Tetragonal MnIr5Al4 from first principles

This crystal was modelled from MnRu5Al4 (P4/mmm) by replacing Ru by Ir.

Method
We optimised the atoms and lattice with plane-wave PBEsol in VASP, keeping the symmetry. For comparison we relaxed it with the machine-learned potential MACE-MPA-0.

Computing times, on virtual CPUs of a shared Intel Xeon server
Method | k-points | One run
PBEsol (VASP) | 11×11×2 | not given
OFR2 (VASP) | 11×11×2 | not given
r2SCAN (Quantum ESPRESSO) | 11×11×2 | 6.2 min on 16 CPUs
MACE-MPA-0 | n/a | under 1 s on 1 CPU
PBEsol+DMFT (w2dynamics) | 12×12×2 | not given
One run is the wall time to compute the 10-atom cell from scratch, at fixed geometry with those k-points, plus any analysis of its bands, orbitals and charges, which differs between methods. DMFT's k-points and times are for primitive cells, which can have fewer atoms, and one run covers its bands and all the iterations of its loop.

The formation energy's elemental references include antiferromagnetic fcc Mn. The anisotropy is the energy with the spins across an axis, as a mean over such directions, less that with them along it. Here that axis is the crystal's main axis of symmetry. It is the spin-orbit part alone, with no dipolar or shape energy, for a perfectly ordered crystal at 0 K, from the magnetic force theorem on a finer k-mesh than the one listed (in the first method, 22×22×4). In tests on 17 metals, PBEsol gave the measured sign for 16, but came within a factor of two for only 10. The spins were started parallel, and another order may lie lower.

Structure
data_MnIr5Al4
_symmetry_space_group_name_H-M 'P4/mmm'
_symmetry_Int_Tables_number 123
_cell_length_a 2.999
_cell_length_b 2.999
_cell_length_c 14.952
_cell_angle_alpha 90
_cell_angle_beta 90
_cell_angle_gamma 90
loop_
_atom_site_label
_atom_site_fract_x
_atom_site_fract_y
_atom_site_fract_z
Al1 0 0 0.1987
Al2 0 0 0.3998
Mn1 0 0 0
Ir1 0.5 0.5 0.5
Ir2 0.5 0.5 0.103
Ir3 0.5 0.5 0.3016

Properties
Property | PBEsol | MACE-MPA-0
Formation energy (eV/atom) | −0.776 | −0.806
Spin moment per atom (μB) | 0.43 | n/a
Volume per atom (Å³) | 13.44 | 13.73
Magnetocrystalline anisotropy (positive for an easy axis), in meV/atom | −0.103 | n/a

It has no band gap in PBEsol, and the states at the Fermi level are mainly Ir d and Mn d. In GPAW, PBEsol gives a magnetocrystalline anisotropy (positive for an easy axis) of −0.072 meV/atom. With levels on about a quarter more k-points along each axis than its usual fine mesh, PBEsol gives a magnetocrystalline anisotropy (positive for an easy axis) of −0.121 meV/atom. Dynamical mean-field theory (PBEsol+DMFT in w2dynamics; U = 6 eV and J = 0.76 eV on Mn d) describes the paramagnet at 600 K. Such results depend on U and J. The paramagnet is a bad metal, in which d electrons of Mn scatter too strongly to form quasiparticles, so it has no mass enhancement. It has unscreened d moments of up to 3.8 μB.

Stability
At 0 K, MACE-MPA-0 finds no imaginary vibration in a supercell of 40 atoms.